Relaxed structures: Si2N2O

The outermost plane of N on both faces of a (010) film of Si2N2O was replaced by P, As or Sb. The film has 30 atoms in its cell. They relaxed, at the in-plane lattice that an earlier step gave it.

A (010) film of Si2N2O, about 8 Å thick, relaxed in PBEsol:
30
Lattice="4.8651 0 0 0 8.921 0 0 0 19.9135" pbc="T T F"
O 0.902 0 6.519
N 2.999 1.915 6.476
N 2.999 7.006 6.476
Si 1.506 1.472 6.878
Si 1.506 7.449 6.878
O 3.629 4.46 7.42
Si 3.707 2.848 7.68
Si 3.707 6.073 7.68
N 0.519 2.394 7.903
N 0.519 6.527 7.903
N 2.973 2.525 9.263
N 2.973 6.396 9.263
Si 1.29 2.874 9.411
Si 1.29 6.047 9.411
O 0.997 4.46 9.67
O 3.43 0 10.244
Si 3.723 1.587 10.503
Si 3.723 7.334 10.503
N 0.541 1.935 10.65
N 0.541 6.986 10.65
N 2.951 2.066 12.01
N 2.951 6.855 12.01
Si 1.274 1.612 12.234
Si 1.274 7.309 12.234
O 1.196 0 12.494
Si 3.938 2.988 13.036
Si 3.938 5.933 13.036
N 0.566 2.546 13.438
O 3.334 4.46 13.395
N 0.566 6.375 13.438

A (010) film of Si2N2O, about 8 Å thick, with P for the outermost N, relaxed in PBEsol:
30
Lattice="4.8651 0 0 0 8.921 0 0 0 19.9617" pbc="T T F"
P 3.125 1.945 5.789
P 3.125 6.976 5.789
O 0.694 0 6.772
Si 1.383 1.479 6.819
Si 1.383 7.442 6.819
Si 3.725 2.853 7.707
O 3.597 4.46 7.651
Si 3.725 6.068 7.707
N 0.534 2.426 7.958
N 0.534 6.495 7.958
N 2.96 2.412 9.23
N 2.96 6.509 9.23
Si 1.318 2.874 9.443
Si 1.318 6.047 9.443
O 1.137 4.46 9.713
O 3.569 0 10.249
Si 3.751 1.586 10.519
Si 3.751 7.335 10.519
N 0.528 2.048 10.732
N 0.528 6.873 10.732
N 2.966 2.035 12.004
N 2.966 6.886 12.004
O 1.164 0 12.311
Si 1.293 1.607 12.255
Si 1.293 7.314 12.255
Si 3.815 2.981 13.143
Si 3.815 5.94 13.143
O 3.127 4.46 13.19
P 0.692 2.516 14.173
P 0.692 6.405 14.173

A (010) film of Si2N2O, about 8 Å thick, with As for the outermost N, relaxed in PBEsol:
30
Lattice="4.8651 0 0 0 8.921 0 0 0 19.9617" pbc="T T F"
As 3.135 2.017 5.633
As 3.135 6.904 5.633
O 0.69 0 6.846
Si 1.348 1.492 6.787
Si 1.348 7.429 6.787
Si 3.728 2.858 7.717
O 3.579 4.46 7.734
Si 3.728 6.063 7.717
N 0.537 2.442 7.955
N 0.537 6.479 7.955
N 2.957 2.376 9.221
N 2.957 6.545 9.221
Si 1.327 2.875 9.44
Si 1.327 6.046 9.44
O 1.185 4.46 9.71
O 3.617 0 10.251
Si 3.76 1.586 10.522
Si 3.76 7.335 10.522
N 0.524 2.084 10.741
N 0.524 6.837 10.741
N 2.969 2.019 12.006
N 2.969 6.902 12.006
O 1.147 0 12.228
Si 1.295 1.603 12.245
Si 1.295 7.318 12.245
O 3.123 4.46 13.116
Si 3.78 2.969 13.175
Si 3.78 5.952 13.175
As 0.703 2.443 14.328
As 0.703 6.478 14.328

A (010) film of Si2N2O, about 8 Å thick, with Sb for the outermost N, relaxed in PBEsol:
30
Lattice="4.8651 0 0 0 8.921 0 0 0 19.9617" pbc="T T F"
Sb 2.967 2.036 5.488
Sb 2.967 6.885 5.488
Si 1.616 1.491 7.46
Si 1.616 7.43 7.46
Si 3.719 2.933 7.651
Si 3.719 5.988 7.651
O 1.122 0 7.894
N 0.436 2.564 8.172
O 3.503 4.46 8.159
N 0.436 6.357 8.172
N 2.702 2.146 9.038
N 2.702 6.775 9.038
Si 1.24 2.955 9.617
Si 1.24 5.966 9.617
O 3.962 0 9.902
O 1.529 4.46 10.06
Si 3.673 1.506 10.345
Si 3.673 7.415 10.345
N 0.27 2.314 10.923
N 0.27 6.607 10.923
O 1.071 0 11.803
N 2.869 1.897 11.79
N 2.869 7.024 11.79
O 3.555 4.46 12.068
Si 1.286 1.527 12.31
Si 1.286 7.394 12.31
Si 4.049 2.97 12.502
Si 4.049 5.951 12.502
Sb 0.534 2.424 14.474
Sb 0.534 6.497 14.474
